Computed properties of VCoFe6Pt2Ni6 (Cm)

This crystal was built from MnFe3PtNi3 (Cm; itself made from NiFe by substitution) by replacing 50% of the Mn by Co in an ordered pattern, then replacing Mn by V.

How was it computed?
PBEsol: plane-wave DFT, gave the structure
PET-OMat-S: machine-learned potential, relaxed for itself

Computing times, on virtual CPUs of a shared AMD EPYC server
Method | k-points | One run
PBEsol | 7×7×7 | 5 min on 6 CPUs
r2SCAN | 7×7×7 | 1.8 min on 12 CPUs
PET-OMat-S | n/a | under 1 s on 1 CPU
One run is the wall time to compute the 16-atom cell from scratch, at fixed geometry with those k-points, plus any analysis of its bands, orbitals and charges, which differs between methods.

The spins were started parallel, and another order may lie lower.

Where are the atoms?
Monoclinic, Cm (No. 8), with a = 10.139 Å, b = 5.039 Å, c = 8.746 Å, β = 125.0°
Co 2a (0.9971, 0, 0.000)
V 2a (0.4967, 0, 0.501)
Fe 4b (0.0001, 0.256, 0.750), 4b (0.4996, 0.259, 0.248), 2a (0.0042, 0, 0.500), 2a (0.5035, 0, 0.000)
Ni 4b (0.2511, 0.250, 0.752), 4b (0.2493, 0.249, 0.250), 2a (0.2489, 0, 0.500), 2a (3/4, 0, 0.999)
Pt 2a (0.2496, 0, 0.001), 2a (0.7498, 0, 1/2)

What does the calculation predict?
Property | Method and value
Formation energy (eV/atom) | PET-OMat-S gives −0.074
Volume per atom (Å³) | PET-OMat-S gives 11.98
Bulk modulus (GPa) | PET-OMat-S gives 180

The hybrid HSE06 in a DFT program has no result, as its electronic state failed the program's own checks. The hybrid HISS in a DFT program has no result, as its electronic state failed the program's own checks.

What is known of its stability?
At 0 K, PET-OMat-S finds no imaginary vibration in a supercell of 64 atoms.